Orthorhombic V5Ga2Sn from first principles

The starting structure is that of Ta5Ga2Sn (Fmmm), with Ta replaced by V.

Method
VASP relaxed the atoms and the lattice in PBE, with PBE PAW potentials (V_pv, Ga_d, Sn_d), a 520 eV cutoff, Gaussian smearing of 0.1 eV and 6×6×6 k-points along the computed cell's own vectors. The spins are collinear and spin–orbit coupling is left out, so no moment has an orbital part. An atom's moment is the part within a sphere round it, so the atoms' moments needn't add up to the cell's.

Computing times, on virtual CPUs of a shared server
Method | k-points | Work | Runs | Total CPU time
PBE (VASP) | 6×6×6 | 1 cell of 16 atoms, relaxed | 4 | 7 h
A total includes any relaxation, mostly from another method's geometry, and further runs for band edges, spin states, other properties or references, whose cells and meshes can differ.

The PBE formation energy is against the pure elements, each relaxed by the same method, and has no fitted corrections. In a test on known compounds, such values lay typically 0.05 eV per atom from measured enthalpies, and over 0.18 in one case of ten. It doesn't show whether the crystal is stable against other compounds.

Structure
The crystal is orthorhombic, Fmmm (No. 69), with a = 4.825 Å, b = 13.952 Å, c = 14.156 Å. These and the sites are of the conventional cell, and the computed one has 16 atoms.

Element | Site | Position | Spin moment in PBE (μB)
V | 16m | 0, 0.1048, 0.3341 | 0.00
V | 16m | 0, 0.1793, 0.0987 | 0.00
V | 8g | 0.2633, 0, 0 | 0.00
Ga | 8f | 1/4, 1/4, 1/4 | 0.00
Ga | 8h | 0, 0.3329, 0 | 0.00
Sn | 8i | 0, 0, 0.1704 | 0.00

Results
Property | Method and value
Net spin moment of the 16-atom cell | PBE gives 0.00 μB
Formation energy | PBE gives −0.121 eV/atom
Volume | PBE gives 14.89 Å³ per atom

In PBE the state given has no atom with a moment of 0.1 μB or more, and no gap or one of under 0.1 eV. Its spins started with sizes of 2.5 μB on V. The crystal was first relaxed from a start with parallel spins, and two other patterns of signs were then tried at that geometry. Both ended with much the same moments as the first. An order that wasn't tried may lie lower. The relaxation kept the symmetry of the atoms and their starting spins. Any distortions of under 0.02 Å were then averaged out.